Relaxed structures: CuWO4

Films of CuWO4 with (010) faces were cut to different thicknesses. Each has the bulk's composition, and bare surfaces. The in-plane lattice was held at the bulk's, and all atoms relaxed.

The (010) surface of CuWO4 (P2/c), 5.5 Å film, spin-polarized, not the ground state, relaxed in HSE06:
12
Lattice="5.0858 -0.0961 0 -0.3948 4.7148 0 0 0 17.3271" pbc="T T F"
O 2.769 1.123 6.604
O 4.465 3.448 6.604
Cu 1.271 -0.024 7.139
W 3.617 2.285 7.63
O 0.111 1.351 8.023
O 2.037 3.316 8.023
O 2.654 1.303 9.304
O 4.58 3.268 9.304
W 1.074 2.333 9.697
Cu 3.814 -0.072 10.188
O 0.226 1.171 10.723
O 1.922 3.496 10.723

The (010) surface of CuWO4 (P2/c), 5.5 Å film, spin-polarized, not the ground state, relaxed in PBEsol:
12
Lattice="5.0309 0.0002 0 -0.3035 4.6154 0 0 0 17.3271" pbc="T T F"
O 2.76 1.123 6.584
O 4.483 3.492 6.584
Cu 1.258 0 7.046
W 3.621 2.308 7.615
O 0.177 1.31 8.039
O 2.035 3.305 8.039
O 2.692 1.31 9.289
O 4.551 3.306 9.289
W 1.106 2.308 9.712
Cu 3.773 0 10.281
O 0.244 1.123 10.744
O 1.968 3.492 10.744

The (010) surface of CuWO4 (P2/c), 5.5 Å film, spin-polarized, not the ground state, relaxed in r2SCAN:
12
Lattice="5.0706 -0.0623 0 -0.3633 4.667 0 0 0 17.3271" pbc="T T F"
O 2.764 1.112 6.59
O 4.478 3.461 6.59
Cu 1.268 -0.016 7.098
W 3.621 2.287 7.618
O 0.133 1.328 8.026
O 2.039 3.308 8.026
O 2.668 1.297 9.301
O 4.575 3.277 9.301
W 1.086 2.318 9.709
Cu 3.803 -0.047 10.229
O 0.229 1.143 10.737
O 1.943 3.493 10.737

The (010) surface of CuWO4 (P2/c), 11.0 Å film, spin-polarized, not the ground state, relaxed in HSE06:
24
Lattice="5.0858 -0.0961 0 -0.3948 4.7148 0 0 0 22.8513" pbc="T T F"
O 2.478 1.402 6.34
O 4.756 3.169 6.34
W 3.617 2.285 7.298
Cu 1.271 -0.024 7.692
O 4.653 0.937 8.056
O 2.581 3.633 8.056
O 1.936 1.256 9.257
O 0.212 3.41 9.257
Cu 3.814 -0.072 9.573
W 1.074 2.333 10.377
O 4.639 1.207 10.857
O 2.595 3.363 10.857
O 2.096 1.255 11.994
O 0.052 3.411 11.994
W 3.617 2.285 12.474
Cu 1.271 -0.024 13.279
O 4.479 1.208 13.595
O 2.755 3.362 13.595
O 2.11 0.985 14.796
O 0.038 3.682 14.796
Cu 3.814 -0.072 15.16
W 1.074 2.333 15.554
O -0.065 1.45 16.511
O 2.213 3.217 16.511

The (010) surface of CuWO4 (P2/c), 11.0 Å film, spin-polarized, not the ground state, relaxed in PBEsol:
24
Lattice="5.0309 0.0002 0 -0.3035 4.6154 0 0 0 22.8513" pbc="T T F"
O 2.458 1.409 6.293
O 4.785 3.206 6.293
W 3.621 2.308 7.245
Cu 1.258 0 7.641
O 4.636 0.997 8.069
O 2.606 3.618 8.069
O 1.983 1.224 9.251
O 0.229 3.391 9.251
Cu 3.773 0 9.569
W 1.106 2.308 10.391
O 4.603 1.256 10.854
O 2.64 3.36 10.854
O 2.088 1.255 11.997
O 0.124 3.36 11.997
W 3.621 2.308 12.461
Cu 1.258 0 13.283
O 4.498 1.224 13.6
O 2.745 3.391 13.6
O 2.121 0.997 14.782
O 0.091 3.618 14.782
Cu 3.773 0 15.21
W 1.106 2.308 15.606
O -0.058 1.409 16.558
O 2.27 3.206 16.558

The (010) surface of CuWO4 (P2/c), 11.0 Å film, spin-polarized, not the ground state, relaxed in r2SCAN:
24
Lattice="5.0706 -0.0623 0 -0.3633 4.667 0 0 0 22.8513" pbc="T T F"
O 2.472 1.4 6.331
O 4.77 3.173 6.331
W 3.621 2.287 7.293
Cu 1.268 -0.016 7.696
O 4.66 0.941 8.061
O 2.583 3.632 8.061
O 1.966 1.248 9.243
O 0.206 3.388 9.243
Cu 3.803 -0.047 9.572
W 1.086 2.318 10.377
O 4.634 1.209 10.856
O 2.609 3.364 10.856
O 2.099 1.241 11.995
O 0.073 3.395 11.995
W 3.621 2.287 12.475
Cu 1.268 -0.016 13.28
O 4.501 1.217 13.608
O 2.742 3.357 13.608
O 2.125 0.972 14.79
O 0.047 3.663 14.79
Cu 3.803 -0.047 15.155
W 1.086 2.318 15.559
O -0.063 1.432 16.52
O 2.235 3.204 16.52

The (010) surface of CuWO4 (P2/c), 16.6 Å film, spin-polarized, not the ground state, relaxed in HSE06:
36
Lattice="5.0858 -0.0961 0 -0.3948 4.7148 0 0 0 28.3755" pbc="T T F"
O 2.479 1.401 6.345
O 4.755 3.17 6.345
W 3.617 2.285 7.302
Cu 1.271 -0.024 7.709
O 4.654 0.939 8.061
O 2.58 3.631 8.061
O 1.935 1.249 9.276
O 0.213 3.418 9.276
Cu 3.814 -0.072 9.575
W 1.074 2.333 10.396
O 4.623 1.212 10.862
O 2.611 3.358 10.862
O 2.035 1.294 12.021
O 0.113 3.373 12.021
W 3.617 2.285 12.458
Cu 1.271 -0.024 13.265
O 4.282 1.11 13.588
O 2.951 3.461 13.588
O 1.74 1.158 14.787
O 0.409 3.509 14.787
Cu 3.814 -0.072 15.111
W 1.074 2.333 15.917
O 4.577 1.246 16.355
O 2.656 3.325 16.355
O 2.08 1.26 17.513
O 0.068 3.406 17.513
W 3.617 2.285 17.979
Cu 1.271 -0.024 18.8
O 4.478 1.201 19.099
O 2.756 3.37 19.099
O 2.111 0.987 20.315
O 0.037 3.68 20.315
Cu 3.814 -0.072 20.667
W 1.074 2.333 21.074
O -0.064 1.449 22.031
O 2.212 3.218 22.031

The (010) surface of CuWO4 (P2/c), 16.6 Å film, spin-polarized, not the ground state, relaxed in PBEsol:
36
Lattice="5.0309 0.0002 0 -0.3035 4.6154 0 0 0 28.3755" pbc="T T F"
O 2.457 1.407 6.289
O 4.786 3.209 6.289
W 3.621 2.308 7.237
Cu 1.258 0 7.642
O 4.637 1.002 8.066
O 2.606 3.614 8.066
O 1.981 1.216 9.261
O 0.231 3.399 9.261
Cu 3.773 0 9.563
W 1.106 2.308 10.395
O 4.595 1.261 10.852
O 2.648 3.355 10.852
O 2.046 1.285 12.021
O 0.166 3.331 12.021
W 3.621 2.308 12.442
Cu 1.258 0 13.284
O 4.347 1.135 13.583
O 2.896 3.481 13.583
O 1.831 1.134 14.792
O 0.381 3.481 14.792
Cu 3.773 0 15.092
W 1.106 2.308 15.934
O 4.561 1.285 16.355
O 2.682 3.331 16.355
O 2.079 1.26 17.524
O 0.133 3.355 17.524
W 3.621 2.308 17.98
Cu 1.258 0 18.813
O 4.497 1.216 19.114
O 2.746 3.399 19.114
O 2.122 1.001 20.31
O 0.09 3.614 20.31
Cu 3.773 0 20.734
W 1.106 2.308 21.138
O -0.058 1.406 22.087
O 2.27 3.209 22.087

The (010) surface of CuWO4 (P2/c), 16.6 Å film, spin-polarized, not the ground state, relaxed in r2SCAN:
36
Lattice="5.0706 -0.0623 0 -0.3633 4.667 0 0 0 28.3755" pbc="T T F"
O 2.473 1.398 6.333
O 4.77 3.175 6.333
W 3.621 2.287 7.292
Cu 1.268 -0.016 7.707
O 4.661 0.945 8.064
O 2.582 3.629 8.064
O 1.964 1.24 9.259
O 0.208 3.396 9.259
Cu 3.803 -0.047 9.571
W 1.086 2.318 10.39
O 4.62 1.214 10.857
O 2.622 3.359 10.857
O 2.043 1.279 12.019
O 0.129 3.357 12.019
W 3.621 2.287 12.46
Cu 1.268 -0.016 13.274
O 4.319 1.113 13.594
O 2.924 3.46 13.594
O 1.784 1.144 14.781
O 0.388 3.492 14.781
Cu 3.803 -0.047 15.102
W 1.086 2.318 15.916
O 4.579 1.247 16.356
O 2.664 3.326 16.356
O 2.085 1.245 17.518
O 0.087 3.39 17.518
W 3.621 2.287 17.985
Cu 1.268 -0.016 18.805
O 4.499 1.209 19.117
O 2.743 3.365 19.117
O 2.126 0.976 20.312
O 0.046 3.66 20.312
Cu 3.803 -0.047 20.668
W 1.086 2.318 21.083
O -0.063 1.429 22.042
O 2.235 3.207 22.042
